Relaxed structures: OsAs2

In strained OsAs2, one Os atom in 8 was replaced by Mn, Co or Ir. All runs used one cell of 24 atoms, in which the atoms and the lattice normal to the strained plane relaxed.

OsAs2 (Pnnm), under +0.5% of biaxial strain in the (010) plane, relaxed in PBEsol (VASP):
{"group": "Pnnm", "cell": {"a": 5.455, "b": 6.182, "c": 3.025}, "sites": [["As", "4g", 0.1713, 0.3652, 0], ["Os", "2a", 0, 0, 0]]}

Mn substituting for Os in OsAs2 (Pnnm), under +0.5% of biaxial strain in the (010) plane, 1 in 8, spin-polarized, relaxed in PBEsol (VASP):
{"group": "C2/m", "cell": {"a": 10.91, "b": 12.101, "c": 8.226, "beta": 131.46}, "sites": [["As", "4i", 0.2318, 0.5, 0.1341], ["As", "4i", 0.2335, 0, 0.1387], ["As", "8j", 0.0941, 0.3792, 0.3661], ["As", "8j", 0.0982, 0.1253, 0.3668], ["As", "8j", 0.2312, 0.2501, 0.1347], ["Mn", "2d", 0, 0.5, 0.5], ["Os", "2c", 0, 0, 0.5], ["Os", "4g", 0, 0.1246, 0], ["Os", "4g", 0, 0.3757, 0], ["Os", "4h", 0, 0.2504, 0.5]]}

Co substituting for Os in OsAs2 (Pnnm), under +0.5% of biaxial strain in the (010) plane, 1 in 8, spin-polarized, relaxed in PBEsol (VASP):
{"group": "C2/m", "cell": {"a": 10.91, "b": 12.101, "c": 8.215, "beta": 131.6}, "sites": [["As", "4i", 0.2316, 0.5, 0.1338], ["As", "4i", 0.2349, 0, 0.1408], ["As", "8j", 0.0929, 0.3784, 0.367], ["As", "8j", 0.0989, 0.1242, 0.3668], ["As", "8j", 0.2315, 0.2507, 0.1351], ["Co", "2d", 0, 0.5, 0.5], ["Os", "2c", 0, 0, 0.5], ["Os", "4g", 0, 0.124, 0], ["Os", "4g", 0, 0.3767, 0], ["Os", "4h", 0, 0.2463, 0.5]]}

Ir substituting for Os in OsAs2 (Pnnm), under +0.5% of biaxial strain in the (010) plane, 1 in 8, relaxed in PBEsol (VASP):
{"group": "C2/m", "cell": {"a": 10.91, "b": 12.101, "c": 8.241, "beta": 131.43}, "sites": [["As", "4i", 0.0957, 0, 0.864], ["As", "4i", 0.0991, 0.5, 0.8688], ["As", "8j", 0.0966, 0.2496, 0.865], ["As", "8j", 0.232, 0.3739, 0.635], ["As", "8j", 0.2322, 0.1238, 0.6352], ["Ir", "2d", 0, 0.5, 0.5], ["Os", "2c", 0, 0, 0.5], ["Os", "4g", 0, 0.1236, 0], ["Os", "4g", 0, 0.3766, 0], ["Os", "4h", 0, 0.2479, 0.5]]}
